Relaxed structures: Ga5PSb4

Films of Ga5PSb4 with (100) faces were cut to different thicknesses. Each has the bulk's composition, and bare surfaces. Indices refer to the conventional cell of the ordered crystal (Imm2). On the cubic axes of the simpler crystal in which P and Sb aren't told apart, (100) is of the type {110}. The in-plane lattice was held at the bulk's, and all atoms relaxed.

The (100) surface of Ga5PSb4 (Imm2), 4.2 Å film, relaxed in r2SCAN (VASP):
20
Lattice="5.9768 0 0 0 21.2168 0 0 0 15.116" pbc="T T F"
Sb 4.241 8.461 6.027
Sb 4.241 12.756 6.027
Sb 4.273 4.099 6.201
Sb 4.273 17.118 6.201
P 4.239 0 6.728
Ga 3.111 10.608 7.056
Ga 3.227 6.312 7.19
Ga 3.227 14.905 7.19
Ga 3.261 1.99 7.443
Ga 3.261 19.227 7.443
Ga 0.273 8.619 7.673
Ga 0.273 12.598 7.673
Ga 0.239 4.297 7.926
Ga 0.239 16.92 7.926
Ga 0.123 0 8.06
P 1.25 10.608 8.388
Sb 1.285 6.509 8.915
Sb 1.285 14.707 8.915
Sb 1.252 2.147 9.089
Sb 1.252 19.069 9.089

The (100) surface of Ga5PSb4 (Imm2), 4.2 Å film, relaxed in PBEsol (VASP):
20
Lattice="5.9539 0 0 0 21.1467 0 0 0 15.116" pbc="T T F"
Sb 4.217 8.426 6.017
Sb 4.217 12.721 6.017
Sb 4.243 4.08 6.199
Sb 4.243 17.067 6.199
P 4.224 0 6.717
Ga 3.107 10.573 7.056
Ga 3.221 6.287 7.211
Ga 3.221 14.859 7.211
Ga 3.259 1.981 7.47
Ga 3.259 19.166 7.47
Ga 0.282 8.593 7.646
Ga 0.282 12.554 7.646
Ga 0.244 4.286 7.905
Ga 0.244 16.861 7.905
Ga 0.13 0 8.06
P 1.247 10.573 8.399
Sb 1.267 6.493 8.917
Sb 1.267 14.654 8.917
Sb 1.24 2.148 9.099
Sb 1.24 18.999 9.099

The (100) surface of Ga5PSb4 (Imm2), 6.3 Å film, relaxed in r2SCAN (VASP):
30
Lattice="5.9768 0 0 0 21.2168 0 0 0 17.232" pbc="T T F"
Sb 4.553 4.119 6.151
Sb 4.513 8.549 6.231
Sb 4.513 12.668 6.231
Sb 4.553 17.097 6.151
P 4.437 0 6.481
Ga 3.241 1.953 6.894
Ga 3.269 6.305 6.868
Ga 3.269 14.912 6.868
Ga 3.241 19.264 6.894
Ga 3.049 10.608 6.997
Ga 5.508 0 8.616
Sb 1.233 2.066 8.616
Ga 5.673 4.252 8.616
Sb 1.287 6.41 8.616
Ga 5.799 8.676 8.616
P 1.298 10.608 8.616
Ga 5.799 12.541 8.616
Sb 1.287 14.807 8.616
Ga 5.673 16.965 8.616
Sb 1.233 19.151 8.616
Ga 3.049 10.608 10.235
Ga 3.241 1.953 10.338
Ga 3.241 19.264 10.338
Ga 3.269 6.305 10.364
Ga 3.269 14.912 10.364
P 4.437 0 10.751
Sb 4.513 8.549 11.001
Sb 4.513 12.668 11.001
Sb 4.553 4.119 11.081
Sb 4.553 17.097 11.081

The (100) surface of Ga5PSb4 (Imm2), 6.3 Å film, relaxed in PBEsol (VASP):
30
Lattice="5.9539 0 0 0 21.1467 0 0 0 17.232" pbc="T T F"
Sb 4.533 4.1 6.146
Sb 4.533 17.046 6.146
Sb 4.521 8.513 6.237
Sb 4.521 12.634 6.237
P 4.426 0 6.477
Ga 3.226 1.947 6.922
Ga 3.267 6.28 6.904
Ga 3.267 14.867 6.904
Ga 3.226 19.2 6.922
Ga 3.068 10.573 7.011
Ga 5.451 0 8.616
Sb 1.207 2.058 8.616
Ga 5.604 4.237 8.616
Sb 1.261 6.387 8.616
Ga 5.774 8.666 8.616
P 1.314 10.573 8.616
Ga 5.774 12.481 8.616
Sb 1.261 14.76 8.616
Ga 5.604 16.91 8.616
Sb 1.207 19.089 8.616
Ga 3.068 10.573 10.221
Ga 3.226 1.947 10.31
Ga 3.267 6.28 10.328
Ga 3.267 14.867 10.328
Ga 3.226 19.2 10.31
P 4.426 0 10.755
Sb 4.521 8.513 10.995
Sb 4.521 12.634 10.995
Sb 4.533 4.1 11.086
Sb 4.533 17.046 11.086

The (100) surface of Ga5PSb4 (Imm2), 8.5 Å film, relaxed in r2SCAN (VASP):
40
Lattice="5.9768 0 0 0 21.2168 0 0 0 19.348" pbc="T T F"
Sb 4.553 4.093 6.117
Sb 4.48 8.554 6.147
Sb 4.48 12.663 6.147
Sb 4.553 17.124 6.117
P 4.498 0 6.586
Ga 3.347 6.295 6.929
Ga 3.347 14.922 6.929
Ga 3.309 1.945 7.033
Ga 3.309 19.272 7.033
Ga 3.096 10.608 7.07
Ga 5.893 8.659 8.423
Ga 5.893 12.558 8.423
Ga 5.82 4.251 8.474
Ga 5.82 16.966 8.474
Sb 1.36 6.421 8.635
P 1.317 10.608 8.627
Sb 1.36 14.796 8.635
Ga 5.616 0 8.67
Sb 1.329 2.061 8.735
Sb 1.329 19.156 8.735
Sb 4.317 8.547 10.613
Sb 4.317 12.67 10.613
P 4.305 0 10.721
Sb 4.349 4.188 10.713
Ga 2.628 10.608 10.678
Sb 4.349 17.029 10.713
Ga 2.904 1.949 10.925
Ga 2.832 6.358 10.874
Ga 2.832 14.859 10.874
Ga 2.904 19.268 10.925
Ga 0.108 0 12.278
Ga 0.321 8.664 12.315
Ga 0.321 12.553 12.315
Ga 0.359 4.314 12.419
Ga 0.359 16.903 12.419
P 1.509 10.608 12.762
Sb 1.491 2.055 13.201
Sb 1.565 6.516 13.231
Sb 1.565 14.701 13.231
Sb 1.491 19.162 13.201

The (100) surface of Ga5PSb4 (Imm2), 8.5 Å film, relaxed in PBEsol (VASP):
40
Lattice="5.9539 0 0 0 21.1467 0 0 0 19.348" pbc="T T F"
Sb 4.537 4.076 6.116
Sb 4.537 17.07 6.116
Sb 4.465 8.533 6.155
Sb 4.465 12.614 6.155
P 4.491 0 6.573
Ga 3.35 6.274 6.955
Ga 3.35 14.873 6.955
Ga 3.303 1.938 7.055
Ga 3.093 10.573 7.112
Ga 3.303 19.209 7.055
Ga 5.865 8.631 8.427
Ga 5.865 12.516 8.427
Ga 5.789 4.24 8.469
Ga 5.789 16.907 8.469
Sb 1.353 6.402 8.645
P 1.302 10.573 8.646
Sb 1.353 14.745 8.645
Ga 5.583 0 8.666
Sb 1.317 2.055 8.743
Sb 1.317 19.092 8.743
Sb 4.294 8.519 10.605
Sb 4.294 12.628 10.605
P 4.279 0 10.702
Sb 4.33 4.172 10.703
Ga 2.607 10.573 10.682
Sb 4.33 16.975 10.703
Ga 2.888 1.943 10.921
Ga 2.812 6.334 10.879
Ga 2.812 14.813 10.879
Ga 2.888 19.204 10.921
Ga 0.116 0 12.236
Ga 0.326 8.636 12.293
Ga 0.326 12.511 12.293
Ga 0.373 4.299 12.393
Ga 0.373 16.848 12.393
P 1.514 10.573 12.775
Sb 1.488 2.04 13.193
Sb 1.56 6.497 13.232
Sb 1.56 14.65 13.232
Sb 1.488 19.106 13.193
